Relaxed structures: PtPd2Ni5Si4

In PtPd2Ni5Si4, one Si atom in 8 (next to 5 Ni, 2 Pd and 2 Pt) was replaced by Ga or As. All runs used one cell of 24 atoms, in which the atoms and the lattice relaxed.

PtPd2Ni5Si4 (Pm), relaxed in r2SCAN (our DFT code):
{"group": "Pm", "cell": {"a": 5.886, "b": 3.58, "c": 6.981, "beta": 91.82}, "sites": [["Ni", "1a", 0.0171, 0, 0.8338], ["Ni", "1a", 0.1358, 0, 0.4419], ["Ni", "1a", 0.6498, 0, 0.0604], ["Ni", "1b", 0.4565, 0.5, 0.3386], ["Ni", "1b", 0.8605, 0.5, 0.5581], ["Pd", "1b", 0.3551, 0.5, 0.9372], ["Pd", "1b", 0.9684, 0.5, 0.1727], ["Pt", "1a", 0.5406, 0, 0.6572], ["Si", "1a", 0.2705, 0, 0.1473], ["Si", "1a", 0.75, 0, 0.3678], ["Si", "1b", 0.2358, 0.5, 0.6188], ["Si", "1b", 0.7598, 0.5, 0.8662]]}

PtPd2Ni5Si4 (Pm), relaxed in PBEsol (our DFT code):
{"group": "Pm", "cell": {"a": 5.798, "b": 3.598, "c": 6.975, "beta": 91.74}, "sites": [["Ni", "1a", 0.4563, 0, 0.3383], ["Ni", "1a", 0.855, 0, 0.5563], ["Ni", "1b", 0.0215, 0.5, 0.8292], ["Ni", "1b", 0.136, 0.5, 0.4427], ["Ni", "1b", 0.6542, 0.5, 0.0574], ["Pd", "1a", 0.3546, 0, 0.9388], ["Pd", "1a", 0.9686, 0, 0.1762], ["Pt", "1b", 0.5388, 0.5, 0.6605], ["Si", "1a", 0.2345, 0, 0.6196], ["Si", "1a", 0.764, 0, 0.8667], ["Si", "1b", 0.2704, 0.5, 0.1472], ["Si", "1b", 0.7462, 0.5, 0.3671]]}

PtPd2Ni5Si4 (Pm), relaxed in SOGGA11 (VASP):
{"group": "Pm", "cell": {"a": 6.045, "b": 3.654, "c": 7.074, "beta": 91.85}, "sites": [["Ni", "1a", 0.0103, 0, 0.8398], ["Ni", "1a", 0.1423, 0, 0.4388], ["Ni", "1a", 0.6382, 0, 0.0687], ["Ni", "1b", 0.4643, 0.5, 0.3371], ["Ni", "1b", 0.8716, 0.5, 0.5649], ["Pd", "1b", 0.353, 0.5, 0.9345], ["Pd", "1b", 0.9627, 0.5, 0.166], ["Pt", "1a", 0.5461, 0, 0.6555], ["Si", "1a", 0.2571, 0, 0.1371], ["Si", "1a", 0.7591, 0, 0.3725], ["Si", "1b", 0.2491, 0.5, 0.6171], ["Si", "1b", 0.7462, 0.5, 0.8679]]}

PtPd2Ni5Si4 (Pm), relaxed in r2SCAN+SOC (our DFT code):
{"group": "Pm", "cell": {"a": 5.89, "b": 3.578, "c": 6.979, "beta": 91.85}, "sites": [["Ni", "1a", 0.0165, 0, 0.8343], ["Ni", "1a", 0.1361, 0, 0.4418], ["Ni", "1a", 0.6491, 0, 0.0606], ["Ni", "1b", 0.457, 0.5, 0.3387], ["Ni", "1b", 0.861, 0.5, 0.5583], ["Pd", "1b", 0.355, 0.5, 0.9371], ["Pd", "1b", 0.9681, 0.5, 0.1724], ["Pt", "1a", 0.5411, 0, 0.657], ["Si", "1a", 0.2702, 0, 0.1472], ["Si", "1a", 0.7504, 0, 0.3678], ["Si", "1b", 0.2364, 0.5, 0.6186], ["Si", "1b", 0.7591, 0.5, 0.8661]]}

PtPd2Ni5Si4 (Pm), relaxed in HSE06 (our DFT code):
{"group": "Pm", "cell": {"a": 6.01, "b": 3.484, "c": 6.972, "beta": 91.23}, "sites": [["Ni", "1a", 0.0208, 0, 0.8355], ["Ni", "1a", 0.1338, 0, 0.4395], ["Ni", "1a", 0.6439, 0, 0.0646], ["Ni", "1b", 0.4587, 0.5, 0.3391], ["Ni", "1b", 0.8667, 0.5, 0.5624], ["Pd", "1b", 0.3566, 0.5, 0.9357], ["Pd", "1b", 0.9651, 0.5, 0.1682], ["Pt", "1a", 0.5394, 0, 0.6528], ["Si", "1a", 0.2691, 0, 0.1487], ["Si", "1a", 0.7542, 0, 0.3677], ["Si", "1b", 0.2351, 0.5, 0.6205], ["Si", "1b", 0.7566, 0.5, 0.8654]]}

Ga substituting for Si (next to 5 Ni, 2 Pd and 2 Pt) in PtPd2Ni5Si4 (Pm), 1 in 8, relaxed in r2SCAN (our DFT code):
24
Lattice="-5.6744 3.6664 0.0719 5.6744 3.6664 -0.0719 0.1011 -3.6664 -7.084" pbc="T T T"
Pd -1.932 1.833 -6.655
Pd -1.828 -1.833 -6.622
Ga 1.303 -1.833 -6.165
Si 1.44 1.833 -6.17
Ni -0.106 0.112 -5.789
Ni -0.106 3.555 -5.789
Pt -2.974 -0.026 -4.669
Pt 2.701 0.026 -4.741
Si -1.311 1.833 -4.373
Si 4.422 1.833 -4.415
Ni 0.892 1.833 -3.972
Ni -4.751 1.833 -3.786
Ni -0.743 0.003 -3.123
Ni -0.743 3.663 -3.123
Si 1.513 0.012 -2.642
Si 1.513 3.654 -2.642
Ni 3.114 1.833 -2.415
Ni -2.535 1.833 -2.339
Pd 0.218 1.833 -1.364
Pd 0.188 5.5 -1.272
Si 4.176 3.664 -1.079
Si -1.498 3.669 -1.007
Ni 1.965 3.719 -0.463
Ni -3.709 3.614 -0.391

Ga substituting for Si (next to 5 Ni, 2 Pd and 2 Pt) in PtPd2Ni5Si4 (Pm), 1 in 8, relaxed in PBEsol (our DFT code):
24
Lattice="-5.3885 3.7441 0.067 5.3885 3.7441 -0.067 0.0887 -3.7441 -7.1825" pbc="T T T"
Pd -1.782 1.872 -6.756
Pd -1.691 -1.872 -6.719
Ga 1.149 -1.872 -6.307
Si 1.272 1.872 -6.308
Ni -0.124 0.101 -5.74
Ni -0.124 3.643 -5.74
Pt -2.836 -0.02 -4.852
Pt 2.553 0.02 -4.919
Si -1.316 1.872 -4.38
Si 4.128 1.872 -4.425
Ni 0.897 1.872 -4.038
Ni -4.458 1.872 -3.881
Ni -0.755 0.001 -3.154
Ni -0.755 3.743 -3.154
Si 1.511 0.006 -2.715
Si 1.511 3.738 -2.715
Ni 2.944 1.872 -2.367
Ni -2.424 1.872 -2.272
Pd 0.24 1.872 -1.478
Pd 0.207 5.616 -1.404
Si -1.36 3.743 -0.975
Si 4.029 3.745 -1.042
Ni 1.819 3.795 -0.458
Ni -3.569 3.693 -0.391

Ga substituting for Si (next to 5 Ni, 2 Pd and 2 Pt) in PtPd2Ni5Si4 (Pm), 1 in 8, relaxed in SOGGA11 (VASP):
24
Lattice="-5.9253 3.7115 0.0832 5.9253 3.7115 -0.0832 0.1189 -3.7115 -7.1513" pbc="T T T"
Pd -1.951 1.856 -6.694
Pd -1.913 -1.856 -6.649
Ga 1.527 -1.856 -6.228
Si 1.613 1.856 -6.237
Ni -0.025 0.082 -5.938
Ni -0.025 3.629 -5.938
Pt -3.138 -0.029 -4.655
Pt 2.787 0.029 -4.738
Si 4.535 1.856 -4.455
Si -1.44 1.856 -4.414
Ni 0.844 1.856 -4.059
Ni -5.07 1.856 -3.85
Ni -0.816 0.008 -3.131
Ni -0.816 3.704 -3.131
Si 1.493 0.015 -2.7
Si 1.493 3.696 -2.7
Ni -2.702 1.856 -2.363
Ni 3.202 1.856 -2.427
Pd 0.233 1.856 -1.308
Pd 0.236 5.567 -1.207
Si 4.448 3.715 -1.028
Si -1.477 3.708 -0.945
Ni 2.159 3.758 -0.551
Ni -3.767 3.665 -0.468

Ga substituting for Si (next to 5 Ni, 2 Pd and 2 Pt) in PtPd2Ni5Si4 (Pm), 1 in 8, relaxed in HSE06 (our DFT code):
24
Lattice="-5.7259 3.6303 0.0695 5.7259 3.6303 -0.0695 0.0995 -3.6303 -7.0553" pbc="T T T"
Pd -1.856 -1.815 -6.578
Pd -1.95 1.815 -6.616
Ga 1.345 -1.815 -6.135
Si 1.464 1.815 -6.144
Ni -0.096 0.11 -5.802
Ni -0.096 3.52 -5.802
Pt 2.717 0.028 -4.7
Pt -3.009 -0.028 -4.63
Si -1.328 1.815 -4.354
Si 4.453 1.815 -4.385
Ni 0.872 1.815 -3.967
Ni -4.825 1.815 -3.781
Ni -0.753 0.005 -3.104
Ni -0.753 3.625 -3.104
Si 1.5 0.015 -2.635
Si 1.5 3.615 -2.635
Ni 3.132 1.815 -2.402
Ni -2.572 1.815 -2.341
Pd 0.217 1.815 -1.332
Pd 0.194 5.445 -1.248
Si 4.23 3.63 -1.064
Si -1.495 3.631 -0.995
Ni 2.016 3.686 -0.49
Ni -3.71 3.574 -0.421

As substituting for Si (next to 5 Ni, 2 Pd and 2 Pt) in PtPd2Ni5Si4 (Pm), 1 in 8, relaxed in r2SCAN (our DFT code):
24
Lattice="-6.1153 3.4847 -0.0202 6.1153 3.4847 0.0202 -0.0025 -3.4847 -7.0079" pbc="T T T"
Pd -2.219 -1.742 -6.578
Pd -2.213 1.742 -6.563
As 1.412 -1.742 -6.075
Si 1.491 1.742 -6.064
Ni -0.228 0.047 -5.861
Ni -0.228 3.437 -5.861
Pt -3.185 -0.032 -4.496
Pt 2.93 0.032 -4.476
Si -1.404 1.742 -4.367
Si 4.717 1.742 -4.359
Ni 0.83 1.742 -3.956
Ni -5.274 1.742 -3.933
Ni -0.782 -0.006 -3.091
Ni -0.782 3.491 -3.091
Si 1.502 0.011 -2.574
Si 1.502 3.474 -2.574
Ni -2.797 1.742 -2.369
Ni 3.33 1.742 -2.349
Pd 0.154 1.742 -1.233
Pd 0.217 5.227 -1.168
Si -1.67 3.498 -1.062
Si 4.445 3.471 -1.042
Ni -3.947 3.489 -0.486
Ni 2.168 3.481 -0.466

As substituting for Si (next to 5 Ni, 2 Pd and 2 Pt) in PtPd2Ni5Si4 (Pm), 1 in 8, relaxed in PBEsol (our DFT code):
24
Lattice="-6.0385 3.5011 -0.0067 6.0385 3.5011 0.0067 0.0128 -3.5011 -6.9792" pbc="T T T"
Pd -2.174 -1.751 -6.557
Pd -2.168 1.751 -6.541
As 1.399 -1.751 -6.045
Si 1.475 1.751 -6.038
Ni -0.215 0.043 -5.831
Ni -0.215 3.458 -5.831
Pt -3.142 -0.028 -4.5
Pt 2.897 0.028 -4.493
Si 4.672 1.751 -4.356
Si -1.372 1.751 -4.349
Ni -5.177 1.751 -3.886
Ni 0.849 1.751 -3.923
Ni -0.765 -0.007 -3.082
Ni -0.765 3.508 -3.082
Si 1.504 0.01 -2.558
Si 1.504 3.491 -2.558
Ni -2.763 1.751 -2.365
Ni 3.281 1.751 -2.359
Pd 0.157 1.751 -1.233
Pd 0.213 5.252 -1.173
Si -1.647 3.514 -1.055
Si 4.391 3.488 -1.048
Ni -3.913 3.506 -0.447
Ni 2.125 3.496 -0.44

As substituting for Si (next to 5 Ni, 2 Pd and 2 Pt) in PtPd2Ni5Si4 (Pm), 1 in 8, relaxed in SOGGA11 (VASP):
24
Lattice="-6.2393 3.5695 -0.0203 6.2393 3.5695 0.0203 -0.0024 -3.5695 -7.1167" pbc="T T T"
Pd -2.276 -1.785 -6.66
Pd -2.243 1.785 -6.649
As 1.503 -1.785 -6.18
Si 1.565 1.785 -6.181
Ni -0.217 0.028 -5.991
Ni -0.217 3.541 -5.991
Pt -3.263 -0.03 -4.548
Pt 2.976 0.03 -4.528
Si -1.499 1.785 -4.425
Si 4.747 1.785 -4.418
Ni 0.812 1.785 -4.066
Ni -5.421 1.785 -4.02
Ni -0.824 -0.002 -3.118
Ni -0.824 3.572 -3.118
Si 1.501 0.014 -2.641
Si 1.501 3.556 -2.641
Ni -2.88 1.785 -2.4
Ni 3.389 1.785 -2.375
Pd 0.177 1.785 -1.236
Pd 0.244 5.354 -1.162
Si -1.64 3.578 -1.008
Si 4.599 3.561 -0.988
Ni -3.989 3.575 -0.538
Ni 2.251 3.564 -0.518

As substituting for Si (next to 5 Ni, 2 Pd and 2 Pt) in PtPd2Ni5Si4 (Pm), 1 in 8, relaxed in r2SCAN+SOC (our DFT code):
24
Lattice="-6.1129 3.4837 -0.0175 6.1129 3.4837 0.0175 0.0005 -3.4837 -7.0082" pbc="T T T"
Pd -2.214 -1.742 -6.578
Pd -2.208 1.742 -6.562
As 1.416 -1.742 -6.076
Si 1.495 1.742 -6.064
Ni -0.224 0.048 -5.86
Ni -0.224 3.436 -5.86
Pt -3.185 -0.033 -4.494
Pt 2.928 0.033 -4.477
Si -1.405 1.742 -4.366
Si 4.716 1.742 -4.362
Ni 0.83 1.742 -3.957
Ni -5.27 1.742 -3.931
Ni -0.781 -0.006 -3.091
Ni -0.781 3.49 -3.091
Si 1.502 0.011 -2.575
Si 1.502 3.473 -2.575
Ni -2.794 1.742 -2.371
Ni 3.333 1.742 -2.352
Pd 0.155 1.742 -1.233
Pd 0.218 5.226 -1.169
Si -1.669 3.498 -1.062
Si 4.444 3.47 -1.045
Ni -3.945 3.487 -0.484
Ni 2.168 3.48 -0.466

As substituting for Si (next to 5 Ni, 2 Pd and 2 Pt) in PtPd2Ni5Si4 (Pm), 1 in 8, relaxed in HSE06 (our DFT code):
24
Lattice="-6.1711 3.4175 -0.0137 6.1711 3.4175 0.0137 0.0049 -3.4175 -7.0078" pbc="T T T"
Pd -2.233 -1.709 -6.563
Pd -2.212 1.709 -6.549
As 1.462 -1.709 -6.069
Si 1.521 1.709 -6.065
Ni -0.202 0.029 -5.859
Ni -0.202 3.389 -5.859
Pt -3.241 -0.024 -4.493
Pt 2.93 0.024 -4.479
Si -1.416 1.709 -4.368
Si 4.752 1.709 -4.368
Ni 0.822 1.709 -3.973
Ni -5.344 1.709 -3.946
Ni -0.794 -0.004 -3.079
Ni -0.794 3.422 -3.079
Si 1.507 0.013 -2.575
Si 1.507 3.405 -2.575
Ni -2.824 1.709 -2.359
Ni 3.368 1.709 -2.355
Pd 0.166 1.709 -1.207
Pd 0.225 5.126 -1.162
Si -1.679 3.429 -1.067
Si 4.492 3.406 -1.053
Ni -3.961 3.426 -0.503
Ni 2.21 3.409 -0.489
